Crystal record: TiVS2Se2 (P3m1)

TiVS2Se2 was built from MoVS2Se2 (P3m1; itself made from MoS2 by substitution) by replacing Mo by Ti.

How was it computed?
The geometry is from PBE+D3(BJ) (VASP, 500 eV cutoff) under symmetry constraints.

Computing times, on virtual CPUs of a shared server
Method | k-points | One run
PBE+D3(BJ) (VASP) | 13×13×3 | 4.9 min on 2 CPUs
One run is the wall time to compute the 6-atom cell from scratch, at fixed geometry with those k-points, plus any analysis of its bands, orbitals and charges, which differs between methods.

The density of states is a broadened average over interpolated bands, and can be 20% or more from the value at the Fermi level itself. The orbitals' densities at the program's own Fermi level add up to more than the PBE+D3(BJ) density of states. Two such values in three are over 10% too low, and some by half. The formation energy's elemental references include the S8 molecule. The spins were started parallel, and another order may lie lower.

What does the calculation predict?
Property | PBE+D3(BJ)
Formation energy (eV/atom) | −0.975
Spin moment per atom (μB) | 0.13
Volume per atom (Å³) | 18.84
Density of states at E_F (states/eV per atom) | 0.30

It has no band gap in PBE+D3(BJ), and the states at the Fermi level are mainly V d and Ti d.

Where are the atoms?
data_TiVS2Se2
_symmetry_space_group_name_H-M 'P3m1'
_symmetry_Int_Tables_number 156
_cell_length_a 3.294
_cell_length_b 3.294
_cell_length_c 12.03
_cell_angle_alpha 90
_cell_angle_beta 90
_cell_angle_gamma 120
loop_
_atom_site_label
_atom_site_fract_x
_atom_site_fract_y
_atom_site_fract_z
S1 0.3333 0.6667 0.3773
S2 0 0 0.8726
V1 0.3333 0.6667 0.7574
Se1 0 0 0.621
Se2 0.3333 0.6667 0.1149
Ti1 0 0 0.2568